Orthorhombic CrSi2 from first principles

The starting structure is a calculated one from the Alexandria database (agm002186032).

r2SCAN: meta-GGA DFT (VASP), gave the structure
HSE06: hybrid DFT (Quantum ESPRESSO), at the r2SCAN geometry
PBEsol: plane-wave DFT (VASP), relaxed for itself
PET-OMat-S: machine-learned potential, relaxed for itself

Computing times, on virtual CPUs of a shared Intel Xeon server
Method | k-points | One run
r2SCAN (VASP) | 8×8×8 | not given
r2SCAN (GPAW) | 8×8×8 | 2.3 min on 8 CPUs
PBEsol (VASP) | 8×8×8 | not given
LAK (VASP) | 8×8×8 | not given
SCAN+rVV10 (VASP) | 8×8×8 | not given
HSE06 (Quantum ESPRESSO) | 4×4×4 | not given
HSE12s (VASP) | 4×4×4 | not given
PET-OMat-S | n/a | under 1 s on 1 CPU
PBEsol+DMFT (w2dynamics) | 10×10×10 | not given
One run is the wall time to compute the 6-atom cell from scratch, at fixed geometry with those k-points, plus any analysis of its bands, orbitals and charges, which differs between methods. Semilocal runs correct the energies, forces and stresses of HSE12s (VASP) for a coarse k-mesh, and a single run's time leaves them out. DMFT's k-points and times are for primitive cells, which can have fewer atoms, and one run covers its bands and all the iterations of its loop.

The properties listed below are for a state with no moment on Cr.

Property | Method and value
Band gap (eV) | r2SCAN gives 0.14, HSE06 gives 0.72, PBEsol gives 0.00
Formation energy (eV/atom) | r2SCAN gives −0.194, PBEsol gives −0.435, PET-OMat-S gives −0.317
Volume per atom (Å³) | r2SCAN gives 11.57, PBEsol gives 11.58, PET-OMat-S gives 11.89
Bulk modulus (GPa) | PBEsol gives 210, PET-OMat-S gives 195
Shear modulus (GPa) | PBEsol gives 147, PET-OMat-S gives 120
Debye temperature from elasticity (K) | PBEsol gives 775, PET-OMat-S gives 705
Highest TO phonon at Γ (cm⁻¹) | PBEsol gives 506, PET-OMat-S gives 490

Dynamical mean-field theory (PBEsol+DMFT in w2dynamics; U = 4.5 eV and J = 0.7 eV on Cr d) describes the paramagnet at 600 K. Such results depend on U and J. The paramagnet is a semimetal, or has a gap too narrow to survive at this temperature. It has no large unscreened d moment.

A sample of this composition has been made, with a cell that fits P6222 (“A revisited phonon assignment and electro-mechanical properties of chromium disilicide”, 2015).

At 0 K, PBEsol finds no imaginary vibration at the zone centre.

The crystal is orthorhombic (Fddd). Its primitive cell in extended XYZ format, in Å:
6
Lattice="0 3.7958 4.2063 2.1748 0 4.2063 2.1748 3.7958 0" pbc="T T T"
Si 1.087 0.627 2.103
Si 2.175 1.271 4.206
Si 1.087 3.169 2.103
Si 2.175 6.321 4.206
Cr 3.262 5.694 6.309
Cr 2.175 3.796 4.206